Relaxed structures: MnGe

In MnGe, every Ge atom was replaced by Si, Ga or Pb. Each began in the structure of MnGe, and the atoms and the lattice relaxed within its symmetry.

MnSi (P213), spin-polarized, relaxed in PBE (VASP):
{"group": "P2_13", "cell": {"a": 4.517}, "sites": [["Mn", "4a", 0.1365, 0.3635, 0.6365], ["Si", "4a", 0.1548, 0.1548, 0.1548]]}

MnGa (P213), spin-polarized, relaxed in PBE (VASP):
{"group": "P2_13", "cell": {"a": 4.839}, "sites": [["Ga", "4a", 0.1565, 0.1565, 0.1565], ["Mn", "4a", 0.1477, 0.3523, 0.6477]]}

MnPb (P213), spin-polarized, not the ground state, unstable to distortion according to a learned potential, relaxed in PBE (VASP):
{"group": "P2_13", "cell": {"a": 5.573}, "sites": [["Mn", "4a", 0.1444, 0.3556, 0.6444], ["Pb", "4a", 0.1589, 0.1589, 0.1589]]}

MnSi (P213), held on the lattice of MnGe, spin-polarized, relaxed in PBE (VASP):
{"group": "P2_13", "cell": {"a": 4.759}, "sites": [["Mn", "4a", 0.1349, 0.3651, 0.6349], ["Si", "4a", 0.1564, 0.1564, 0.1564]]}
